Relaxed structures: U2N2Te

Films of U2N2Te with (101) faces were cut to different thicknesses. Each has the bulk's composition, and bare surfaces. The in-plane lattice was held at the bulk's, and all atoms relaxed.

U2N2Te (I4/mmm), spin-polarized, relaxed in PBEsol:
{"group": "I4/mmm", "cell": {"a": 3.829, "c": 12.37}, "sites": [["N", "4d", 0, 0.5, 0.25], ["Te", "2a", 0, 0, 0], ["U", "4e", 0, 0, 0.3424]]}

U2N2Te (I4/mmm), spin-polarized, relaxed in LDA:
{"group": "I4/mmm", "cell": {"a": 3.806, "c": 12.228}, "sites": [["N", "4d", 0, 0.5, 0.25], ["Te", "2a", 0, 0, 0], ["U", "4e", 0, 0, 0.3433]]}

The (101) surface of U2N2Te (I4/mmm), 3.7 Å film, spin-polarized, relaxed in PBEsol:
5
Lattice="6.7517 0 0 -1.0855 3.6715 0 0 0 15.5049" pbc="T T F"
N 3.67 3.081 6.783
U 5.197 1.537 6.889
Te 1.085 0.321 7.752
U 2.64 2.777 8.615
N 4.167 1.232 8.722

The (101) surface of U2N2Te (I4/mmm), 3.7 Å film, spin-polarized, relaxed in LDA:
5
Lattice="6.681 -0.0088 0 -1.0789 3.6491 0 0 0 15.5049" pbc="T T F"
N 3.629 3.057 6.796
U 5.146 1.522 6.886
Te 1.074 0.317 7.752
U 2.603 2.754 8.619
N 4.121 1.218 8.709

The (101) surface of U2N2Te (I4/mmm), 7.3 Å film, spin-polarized, relaxed in PBEsol:
10
Lattice="6.7517 0 0 -1.0855 3.6715 0 0 0 19.1623" pbc="T T F"
U 5.186 1.533 6.72
N 3.721 3.096 6.775
Te 1.126 0.333 7.802
N 4.497 1.33 8.674
U 2.863 2.843 8.895
U 6.06 1.792 10.267
N 4.425 3.305 10.489
Te 2.131 0.63 11.361
N 5.201 1.538 12.387
U 3.737 3.101 12.443

The (101) surface of U2N2Te (I4/mmm), 7.3 Å film, spin-polarized, relaxed in LDA:
10
Lattice="6.681 -0.0088 0 -1.0789 3.6491 0 0 0 19.1623" pbc="T T F"
U 5.135 1.518 6.734
N 3.674 3.07 6.799
Te 1.116 0.33 7.809
N 4.453 1.317 8.676
U 2.821 2.818 8.897
U 6.002 1.775 10.266
N 4.37 3.276 10.486
Te 2.105 0.622 11.354
N 5.149 1.522 12.363
U 3.688 3.074 12.429

The (101) surface of U2N2Te (I4/mmm), 11.0 Å film, spin-polarized, relaxed in PBEsol:
15
Lattice="6.7517 0 0 -1.0855 3.6715 0 0 0 22.8197" pbc="T T F"
U 5.178 1.531 6.7
N 3.724 3.097 6.782
Te 1.152 0.341 7.768
N 4.505 1.332 8.666
U 2.905 2.855 8.93
U 6.098 1.803 10.2
N 4.466 3.317 10.484
Te 2.171 0.642 11.41
N 5.542 1.639 12.336
U 3.91 3.152 12.619
U 0.351 2.1 13.89
N 5.503 3.623 14.153
Te 3.19 0.943 15.052
N -0.467 1.858 16.038
U 4.83 3.424 16.12

The (101) surface of U2N2Te (I4/mmm), 11.0 Å film, spin-polarized, relaxed in LDA:
15
Lattice="6.681 -0.0088 0 -1.0789 3.6491 0 0 0 22.8197" pbc="T T F"
U 5.124 1.515 6.726
N 3.673 3.07 6.817
Te 1.141 0.337 7.784
N 4.458 1.318 8.681
U 2.86 2.83 8.943
U 6.041 1.786 10.207
N 4.414 3.289 10.49
Te 2.147 0.635 11.41
N 5.483 1.621 12.33
U 3.856 3.124 12.612
U 0.355 2.089 13.877
N 5.439 3.592 14.139
Te 3.154 0.932 15.035
N -0.458 1.849 16.002
U 4.773 3.395 16.094
